Computed properties of InB5AsSb5 (P3m1)

InB5AsSb5 was built from InAl5AsSb5 (P3m1; itself made from AlSb by substitution) by replacing Al by B.

How was it computed?
VASP relaxed the cell in r2SCAN, with PBE PAW potentials (B, As, In_d, Sb), a 520 eV cutoff, Gaussian smearing of 0.1 eV. A copy was also relaxed with PBEsol (VASP) and the machine-learned potential SevenNet-l3i5.

Computing times, on virtual CPUs of a shared AMD EPYC server
Method | k-points | One run
r2SCAN (VASP) | 10×10×2 | not given
r2SCAN (GPAW) | 10×10×2 | 22 min on 8 CPUs
PBEsol (VASP) | 10×10×2 | not given
OFR2 (VASP) | 10×10×2 | not given
HSE06 (VASP) | 10×10×2 | not given
SevenNet-l3i5 | n/a | under 1 s on 1 CPU
One run is the wall time to compute the 12-atom cell from scratch, at fixed geometry with those k-points, plus any analysis of its bands, orbitals and charges, which differs between methods. HSE06 (VASP) takes its exact exchange from every second k-point along each axis.

The density of states is a broadened average over interpolated bands, and can be 20% or more from the value at the Fermi level itself.

Where are the atoms?
data_InB5AsSb5
_symmetry_space_group_name_H-M 'P3m1'
_symmetry_Int_Tables_number 156
_cell_length_a 3.795
_cell_length_b 3.795
_cell_length_c 18.946
_cell_angle_alpha 90
_cell_angle_beta 90
_cell_angle_gamma 120
loop_
_atom_site_label
_atom_site_fract_x
_atom_site_fract_y
_atom_site_fract_z
B1 0 0 0.9834
B2 0.6667 0.3333 0.3458
B3 0 0 0.5054
B4 0.3333 0.6667 0.6648
B5 0.6667 0.3333 0.8241
As1 0.6667 0.3333 0.2366
In1 0.3333 0.6667 0.1715
Sb1 0.3333 0.6667 0.0228
Sb2 0 0 0.3849
Sb3 0.3333 0.6667 0.5444
Sb4 0.6667 0.3333 0.7036
Sb5 0 0 0.8628

What does the calculation predict?
Method | Formation energy (eV/atom) | Volume per atom (Å³) | Bulk modulus (GPa) | Density of states within 0.4 eV of E_F (states/eV per atom)
r2SCAN | 0.283 | 19.70 | n/a | 0.08
PBEsol | 0.350 | 19.37 | n/a | 0.11
SevenNet-l3i5 | 0.330 | 19.78 | 63 | n/a

It has no band gap in r2SCAN.

What is known of its stability?
At 0 K, SevenNet-l3i5 finds a vibration that is very soft or unstable. In r2SCAN it is unstable against its elements.